Relaxed structures: PbSe

The amount of Pt in PbSe was varied, by putting it in place of one Pb atom in cells of 54, 32 and 16 atoms. In each cell the atoms and the lattice relaxed.

PbSe (Fm-3m), relaxed in r2SCAN+rVV10 (our DFT code):
{"group": "Fm-3m", "cell": {"a": 6.14}, "sites": [["Pb", "4a", 0, 0, 0], ["Se", "4b", 0, 0, 0.5]]}

PbSe (Fm-3m), relaxed in vdW-DF3-opt2 (Quantum ESPRESSO):
{"group": "Fm-3m", "cell": {"a": 6.158}, "sites": [["Pb", "4a", 0, 0, 0], ["Se", "4b", 0, 0, 0.5]]}

Pt substituting for Pb in PbSe (Fm-3m), 3.7% Pt, spin-polarized, relaxed in r2SCAN+rVV10 (our DFT code):
{"group": "Fm-3m", "cell": {"a": 18.326}, "sites": [["Pb", "24e", 0, 0, 0.1693], ["Pb", "32f", 0.1666, 0.1666, 0.1666], ["Pb", "48i", 0, 0.1651, 0.3348], ["Pt", "4b", 0, 0, 0.5], ["Se", "4a", 0, 0, 0], ["Se", "24e", 0, 0, 0.3522], ["Se", "32f", 0.1665, 0.1665, 0.3335], ["Se", "48h", 0, 0.1659, 0.8341]]}

Pt substituting for Pb in PbSe (Fm-3m), 3.7% Pt, spin-polarized, relaxed in rVV10 (our DFT code):
{"group": "Fm-3m", "cell": {"a": 18.637}, "sites": [["Pb", "24e", 0, 0, 0.1694], ["Pb", "32f", 0.1666, 0.1666, 0.1666], ["Pb", "48i", 0, 0.1654, 0.3346], ["Pt", "4b", 0, 0, 0.5], ["Se", "4a", 0, 0, 0], ["Se", "24e", 0, 0, 0.3526], ["Se", "32f", 0.1665, 0.1665, 0.3335], ["Se", "48h", 0, 0.1659, 0.1659]]}

Pt substituting for Pb in PbSe (Fm-3m), 6.25% Pt, spin-polarized, relaxed in r2SCAN+rVV10 (our DFT code):
{"group": "Im-3m", "cell": {"a": 12.181}, "sites": [["Pb", "6b", 0, 0, 0.5], ["Pb", "24h", 0, 0.248, 0.248], ["Pt", "2a", 0, 0, 0], ["Se", "8c", 0.25, 0.25, 0.25], ["Se", "12d", 0, 0.25, 0.5], ["Se", "12e", 0, 0, 0.2244]]}

Pt substituting for Pb in PbSe (Fm-3m), 6.25% Pt, spin-polarized, relaxed in rVV10 (our DFT code) (doubtful):
{"group": "Im-3m", "cell": {"a": 12.387}, "sites": [["Pb", "6b", 0, 0, 0.5], ["Pb", "24h", 0, 0.2485, 0.2485], ["Pt", "2a", 0, 0, 0], ["Se", "8c", 0.25, 0.25, 0.25], ["Se", "12d", 0, 0.25, 0.5], ["Se", "12e", 0, 0, 0.2223]]}

Pt substituting for Pb in PbSe (Fm-3m), 12.5% Pt, relaxed in r2SCAN+rVV10 (our DFT code):
16
Lattice="0.033 8.6298 -0.0366 6.1093 4.3199 4.3199 6.0764 4.3565 -4.3099" pbc="T T T"
Pb 4.536 9.767 -3.224
Se 7.859 13.528 -3.043
Pb 7.69 7.572 -1.189
Pt 1.486 3.271 -1.054
Se 4.001 3.274 -1.051
Pb 1.614 7.446 -1.109
Se 4.676 7.495 -1.149
Pb 6.996 12.348 -0.643
Se 7.859 9.948 0.537
Se 1.49 5.02 0.696
Pb 10.759 9.742 0.981
Pb 4.682 9.616 1.061
Pb 4.45 5.495 1.171
Se 7.591 5.812 1.488
Se 4.709 11.806 3.133
Se 5.121 7.588 3.263

Pt substituting for Pb in PbSe (Fm-3m), 12.5% Pt, relaxed in rVV10 (our DFT code):
16
Lattice="0.0188 8.78 -0.0478 6.1935 4.3794 4.3794 6.1746 4.4272 -4.4006" pbc="T T T"
Pb 4.614 9.923 -3.31
Se 7.932 13.827 -3.15
Se 4.727 7.63 -1.179
Pb 7.792 7.701 -1.212
Pt 1.518 3.319 -1.087
Se 4.099 3.319 -1.087
Pb 1.617 7.594 -1.131
Pb 7.143 12.513 -0.72
Se 7.932 10.084 0.594
Se 1.518 5.104 0.699
Pb 10.894 9.895 0.982
Pb 4.719 9.788 1.062
Pb 4.533 5.566 1.16
Se 7.711 5.873 1.468
Se 4.746 12.006 3.177
Se 5.186 7.698 3.293

Pt substituting for Pb in PbSe (Fm-3m), 12.5% Pt, relaxed in LDA (Quantum ESPRESSO):
16
Lattice="0.0348 8.4673 -0.029 6.0015 4.2437 4.2437 5.9667 4.2728 -4.2235" pbc="T T T"
Pb 4.478 9.566 -3.17
Se 7.67 13.392 -3.022
Pb 1.586 7.323 -1.093
Se 4.582 7.366 -1.115
Pb 7.552 7.42 -1.14
Pt 1.467 3.204 -1.036
Se 3.949 3.207 -1.033
Pb 6.919 12.084 -0.652
Se 1.476 4.939 0.699
Se 7.67 9.714 0.656
Pb 4.596 9.452 1.036
Pb 10.563 9.549 0.988
Pb 4.407 5.368 1.129
Se 7.464 5.693 1.453
Se 4.617 11.592 3.097
Se 5.015 7.441 3.201

Pt substituting for Pb in PbSe (Fm-3m), 12.5% Pt, relaxed in vdW-DF3-opt2 (Quantum ESPRESSO):
16
Lattice="0.0285 8.6513 -0.0404 6.1173 4.3256 4.3256 6.0888 4.366 -4.3257" pbc="T T T"
Pb 4.55 9.785 -3.244
Se 7.845 13.62 -3.087
Se 4.675 7.518 -1.154
Pb 7.7 7.577 -1.192
Pt 1.489 3.278 -1.06
Se 4.023 3.284 -1.053
Pb 1.611 7.471 -1.126
Pb 7.041 12.349 -0.68
Se 7.845 9.942 0.59
Se 1.49 5.037 0.699
Pb 4.689 9.647 1.049
Pb 10.777 9.753 0.984
Pb 4.47 5.496 1.158
Se 7.597 5.812 1.474
Se 4.704 11.835 3.14
Se 5.119 7.603 3.265
